Relaxed structures: BaRuO3

The amount of Co in BaRuO3 was varied, by putting it in place of one Ru atom (site 1 of 2) in cells of 45 and 30 atoms. In each cell the atoms and the lattice relaxed.

BaRuO3 (R-3m), relaxed in r2SCAN+rVV10:
{"group": "R-3m", "cell": {"a": 5.721, "c": 21.478}, "sites": [["Ba", "3a", 0, 0, 0], ["Ba", "6c", 0, 0, 0.218], ["O", "9e", 0, 0.5, 0], ["O", "18h", 0.0198, 0.5099, 0.2254], ["Ru", "3b", 0, 0, 0.5], ["Ru", "6c", 0, 0, 0.383]]}

Co substituting for Ru (site 1 of 2) in BaRuO3 (R-3m), 11.1% Co, relaxed in r2SCAN:
{"group": "C2/m", "cell": {"a": 9.936, "b": 17.226, "c": 7.88, "beta": 114.83}, "sites": [["Ba", "2b", 0, 0.5, 0], ["Ba", "4g", 0, 0.1682, 0], ["Ba", "4i", 0.2198, 0.5, 0.6457], ["Ba", "8j", 0.2139, 0.1647, 0.6493], ["Co", "2c", 0, 0, 0.5], ["O", "2a", 0, 0, 0], ["O", "4e", 0.25, 0.25, 0], ["O", "4g", 0, 0.3337, 0], ["O", "4i", 0.2046, 0, 0.6704], ["O", "8j", 0.0185, 0.2557, 0.3231], ["O", "8j", 0.0192, 0.0744, 0.3317], ["O", "8j", 0.0196, 0.4118, 0.323], ["O", "8j", 0.2154, 0.334, 0.6764], ["O", "8j", 0.249, 0.0837, 0.9983], ["Ru", "4h", 0, 0.334, 0.5], ["Ru", "4i", 0.1162, 0, 0.8537], ["Ru", "8j", 0.1178, 0.3338, 0.8521]]}

Co substituting for Ru (site 1 of 2) in BaRuO3 (R-3m), 11.1% Co, relaxed in PBEsol:
{"group": "C2/m", "cell": {"a": 9.836, "b": 17.044, "c": 7.849, "beta": 114.7}, "sites": [["Ba", "2b", 0, 0.5, 0], ["Ba", "4g", 0, 0.1679, 0], ["Ba", "4i", 0.22, 0.5, 0.6476], ["Ba", "8j", 0.2145, 0.165, 0.6499], ["Co", "2c", 0, 0, 0.5], ["O", "2a", 0, 0, 0], ["O", "4e", 0.25, 0.25, 0], ["O", "4g", 0, 0.3335, 0], ["O", "4i", 0.2058, 0, 0.6681], ["O", "8j", 0.0188, 0.2554, 0.323], ["O", "8j", 0.0198, 0.4124, 0.3225], ["O", "8j", 0.0206, 0.0753, 0.3334], ["O", "8j", 0.2165, 0.3343, 0.677], ["O", "8j", 0.2485, 0.0838, 0.9961], ["Ru", "4h", 0, 0.3342, 0.5], ["Ru", "4i", 0.1154, 0, 0.8506], ["Ru", "8j", 0.118, 0.3339, 0.8527]]}

Co substituting for Ru (site 1 of 2) in BaRuO3 (R-3m), 11.1% Co, relaxed in r2SCAN+rVV10:
{"group": "C2/m", "cell": {"a": 9.889, "b": 17.141, "c": 7.851, "beta": 114.81}, "sites": [["Ba", "2b", 0, 0.5, 0], ["Ba", "4g", 0, 0.168, 0], ["Ba", "4i", 0.2193, 0.5, 0.6453], ["Ba", "8j", 0.2139, 0.1649, 0.6484], ["Co", "2c", 0, 0, 0.5], ["O", "2a", 0, 0, 0], ["O", "4e", 0.25, 0.25, 0], ["O", "4g", 0, 0.3336, 0], ["O", "4i", 0.2055, 0, 0.6698], ["O", "8j", 0.019, 0.2553, 0.3231], ["O", "8j", 0.0197, 0.0749, 0.3321], ["O", "8j", 0.02, 0.4123, 0.3229], ["O", "8j", 0.2165, 0.3341, 0.6765], ["O", "8j", 0.249, 0.0837, 0.998], ["Ru", "4h", 0, 0.334, 0.5], ["Ru", "4i", 0.116, 0, 0.8531], ["Ru", "8j", 0.1178, 0.3338, 0.8522]]}

Co substituting for Ru (site 1 of 2) in BaRuO3 (R-3m), 16.7% Co, spin-polarized, relaxed in r2SCAN:
{"group": "R-3m", "cell": {"a": 5.744, "c": 42.981}, "sites": [["Ba", "6c", 0, 0, 0.1409], ["Ba", "6c", 0, 0, 0.2504], ["Ba", "6c", 0, 0, 0.3572], ["Co", "3a", 0, 0, 0], ["O", "18h", 0.0018, 0.5009, 0.7492], ["O", "18h", 0.0203, 0.5102, 0.1373], ["O", "18h", 0.035, 0.5175, 0.6386], ["Ru", "3b", 0, 0, 0.5], ["Ru", "6c", 0, 0, 0.0582], ["Ru", "6c", 0, 0, 0.4417]]}

Co substituting for Ru (site 1 of 2) in BaRuO3 (R-3m), 16.7% Co, spin-polarized, relaxed in PBEsol:
{"group": "R-3m", "cell": {"a": 5.676, "c": 42.76}, "sites": [["Ba", "6c", 0, 0, 0.1408], ["Ba", "6c", 0, 0, 0.2507], ["Ba", "6c", 0, 0, 0.3568], ["Co", "3a", 0, 0, 0], ["O", "18h", 0.0002, 0.5001, 0.2507], ["O", "18h", 0.0192, 0.5096, 0.137], ["O", "18h", 0.0315, 0.5157, 0.6388], ["Ru", "3b", 0, 0, 0.5], ["Ru", "6c", 0, 0, 0.0581], ["Ru", "6c", 0, 0, 0.441]]}

Co substituting for Ru (site 1 of 2) in BaRuO3 (R-3m), 16.7% Co, spin-polarized, relaxed in r2SCAN+rVV10:
{"group": "R-3m", "cell": {"a": 5.715, "c": 42.847}, "sites": [["Ba", "6c", 0, 0, 0.1429], ["Ba", "6c", 0, 0, 0.2495], ["Ba", "6c", 0, 0, 0.3589], ["Co", "3b", 0, 0, 0.5], ["O", "18h", 0.0015, 0.5007, 0.2492], ["O", "18h", 0.0186, 0.5093, 0.6373], ["O", "18h", 0.0332, 0.5166, 0.1386], ["Ru", "3a", 0, 0, 0], ["Ru", "6c", 0, 0, 0.0583], ["Ru", "6c", 0, 0, 0.4419]]}
